Monoclinic ZrTa3C4 from first principles

The starting structure is that of TaC (Fm-3m), with 1/4 of the Ta replaced by Zr in one ordered arrangement.

The geometry is from PBE (420 eV cutoff) under symmetry constraints. Values from the machine-learned potential MACE-MPA-0 and r2SCAN follow a separate relaxation.

Computing times, on virtual CPUs of a shared Intel Xeon (Granite Rapids) server
Method | k-points | One run
PBE | 4×10×4 | 80 s on 2 CPUs
r2SCAN | 4×10×4 | 54 s on 2 CPUs
MACE-MPA-0 | n/a | under 1 s on 1 CPU
One run is the wall time to compute the 16-atom cell from scratch, at fixed geometry with those k-points, plus any analysis of its bands, orbitals and charges, which differs between methods.

The density of states is a broadened average over interpolated bands, and can be 20% or more from the value at the Fermi level itself. PBE: This metal's phonons change too much with the k-mesh or smearing to give. The formation energy's elemental references include diamond-cubic C.

The crystal is monoclinic (P21/m). Its primitive cell in POSCAR format:
ZrTa3C4
1.0
7.8412 0 -0.0008
0 3.1987 0
-2.6145 0 7.4019
C Zr Ta
8 2 6
Direct
0.1819 0.75 0.0682
0.5611 0.25 0.1982
0.9403 0.75 0.318
0.3112 0.25 0.4385
0.6888 0.75 0.5615
0.0597 0.25 0.682
0.4389 0.75 0.8018
0.8181 0.25 0.9318
0.3111 0.25 0.9373
0.6889 0.75 0.0627
0.9378 0.75 0.81
0.0622 0.25 0.19
0.436 0.75 0.3157
0.8127 0.25 0.439
0.1873 0.75 0.561
0.564 0.25 0.6843

Property | Method and value
Formation energy (eV/atom) | PBE gives −0.751, MACE-MPA-0 gives −0.737, r2SCAN gives −0.847
Volume per atom (Å³) | PBE gives 11.60, MACE-MPA-0 gives 11.58, r2SCAN gives 11.53
Bulk modulus (GPa) | PBE gives 297, MACE-MPA-0 gives 355
Density of states within 0.4 eV of E_F (states/eV per atom) | PBE gives 0.30, r2SCAN gives 0.28
Shear modulus (GPa) | PBE gives 202, MACE-MPA-0 gives 217

It has no band gap in PBE, and the states at the Fermi level are mainly Ta d and C p.

At 0 K, PBE finds no imaginary vibration at the zone centre.